Relaxed structures: InZnVF6

Films of InZnVF6 with (11-20) faces were cut to different thicknesses. Each has the bulk's composition, and bare surfaces. The in-plane lattice was held at the bulk's, and all atoms relaxed.

InZnVF6 (P312), spin-polarized, relaxed in r2SCAN:
{"group": "P312", "cell": {"a": 5.338, "c": 5.851}, "sites": [["F", "6l", 0.0373, 0.3209, 0.1842], ["In", "1f", "2/3", "1/3", 0.5], ["V", "1a", 0, 0, 0], ["Zn", "1c", "1/3", "2/3", 0]]}

The (11-20) surface of InZnVF6 (P312), 5.3 Å film, spin-polarized, relaxed in PBEsol:
18
Lattice="5.7928 0 0 0 9.2634 0 0 0 17.8052" pbc="T T F"
In 3.391 1.603 6.506
F 2.519 3.657 7.086
F 0.306 6.19 7.362
F 2.218 8.746 7.64
F 5.496 3.245 7.791
F 5.27 8.942 7.9
Zn 1.364 4.609 8.159
V 0.925 7.668 8.293
F 3.539 1.658 8.911
F 2.254 6.29 8.895
V 4.868 3.036 9.512
Zn 4.428 9.241 9.646
F 0.522 4.31 9.906
F 0.297 7.876 10.014
F 3.575 4.114 10.165
F 5.486 1.558 10.443
F 3.274 8.289 10.719
In 2.402 6.234 11.299

The (11-20) surface of InZnVF6 (P312), 8.0 Å film, spin-polarized, relaxed in PBEsol:
27
Lattice="5.7928 0 0 0 9.2634 0 0 0 20.4793" pbc="T T F"
F 0.545 3.156 6.442
F 0.299 8.876 6.41
F 1.002 6.199 6.855
In 1.999 1.513 6.987
Zn 0.06 4.609 7.515
V 5.763 7.638 7.684
F 4.542 6.223 7.859
F 4.665 8.922 8.714
F 4.631 3.529 8.766
F 1.127 7.9 9.091
F 1.082 4.53 9.254
F 0.94 1.712 9.372
Zn 0 0.107 10.24
V 0 3.19 10.24
In 2.896 6.04 10.24
F 4.853 1.712 11.108
F 4.711 4.53 11.226
F 4.666 7.9 11.389
F 1.162 3.529 11.713
F 1.127 8.922 11.766
F 1.25 6.223 12.62
V 0.03 7.638 12.796
Zn 5.733 4.609 12.964
In 3.794 1.513 13.492
F 4.791 6.199 13.624
F 5.248 3.156 14.038
F 5.494 8.876 14.069

The (11-20) surface of InZnVF6 (P312), 8.0 Å film, spin-polarized, relaxed in r2SCAN:
27
Lattice="5.8508 0 0 0 9.2467 0 0 0 20.4793" pbc="T T F"
F 0.445 3.115 6.485
F 0.344 8.933 6.461
F 0.981 6.173 6.847
In 2.004 1.56 6.952
Zn 5.845 4.609 7.511
V 5.813 7.634 7.677
F 4.566 6.221 7.84
F 4.705 8.905 8.728
F 4.641 3.558 8.813
F 1.1 7.849 9.113
F 1.073 4.489 9.206
F 0.909 1.693 9.333
Zn 0 0.084 10.24
V 0 3.172 10.24
In 2.925 5.967 10.24
F 4.942 1.693 11.146
F 4.778 4.489 11.274
F 4.75 7.849 11.366
F 1.21 3.558 11.666
F 1.146 8.905 11.751
F 1.284 6.221 12.64
V 0.037 7.634 12.802
Zn 0.005 4.609 12.968
In 3.847 1.56 13.527
F 4.87 6.173 13.632
F 5.405 3.115 13.995
F 5.507 8.933 14.018

The (11-20) surface of InZnVF6 (P312), 10.7 Å film, spin-polarized, relaxed in PBEsol:
36
Lattice="5.7928 0 0 0 9.2634 0 0 0 23.1535" pbc="T T F"
F 0.652 3.153 6.496
F 0.48 8.864 6.492
In 2.115 1.532 7.135
F 1.215 6.206 7.063
Zn 0.165 4.609 7.55
F 4.623 6.198 7.684
V 0.041 7.623 7.725
F 4.576 8.835 8.648
F 4.598 3.606 8.75
F 1.097 4.444 9.338
F 1.034 7.889 9.254
F 0.807 1.628 9.37
In 2.966 6.076 10.134
V 5.698 3.14 10.231
Zn 5.58 0.064 10.266
F 4.602 1.71 10.951
F 4.783 4.538 11.299
F 4.684 7.887 11.428
F 1.109 3.255 11.725
F 1.01 9.17 11.855
F 1.191 6.341 12.202
Zn 0.212 4.695 12.887
V 0.095 7.772 12.923
In 2.827 1.444 13.02
F 4.986 6.26 13.784
F 4.696 9.076 13.815
F 4.758 3.257 13.9
F 1.194 8.238 14.403
F 1.217 4.204 14.506
V 5.752 2.992 15.429
F 1.17 1.566 15.47
Zn 5.627 9.241 15.603
In 3.678 6.164 16.018
F 4.578 1.574 16.09
F 5.313 4.232 16.661
F 5.14 7.785 16.658

The (11-20) surface of InZnVF6 (P312), 10.7 Å film, spin-polarized, relaxed in r2SCAN:
36
Lattice="5.8508 0 0 0 9.2467 0 0 0 23.1535" pbc="T T F"
F 0.611 3.116 6.54
F 0.525 8.917 6.554
In 2.145 1.559 7.131
F 1.228 6.184 7.077
Zn 0.133 4.61 7.54
F 4.667 6.19 7.627
V 0.04 7.617 7.723
F 4.61 8.804 8.669
F 4.633 3.634 8.769
F 0.784 1.613 9.342
F 1.094 4.42 9.312
F 1.003 7.835 9.288
In 2.974 6.045 10.102
V 5.75 3.132 10.23
Zn 5.628 0.054 10.266
F 4.667 1.703 10.973
F 4.837 4.519 11.321
F 4.721 7.892 11.454
F 1.13 3.268 11.699
F 1.013 9.142 11.832
F 1.184 6.326 12.18
Zn 0.223 4.677 12.888
V 0.101 7.755 12.923
In 2.877 1.422 13.052
F 5.067 6.237 13.812
F 4.756 9.044 13.841
F 4.847 3.211 13.865
F 1.218 8.257 14.384
F 1.241 4.181 14.485
V 5.811 2.993 15.43
F 1.184 1.566 15.527
Zn 5.718 9.233 15.614
In 3.706 6.183 16.023
F 4.622 1.561 16.076
F 5.326 4.294 16.6
F 5.239 7.739 16.613
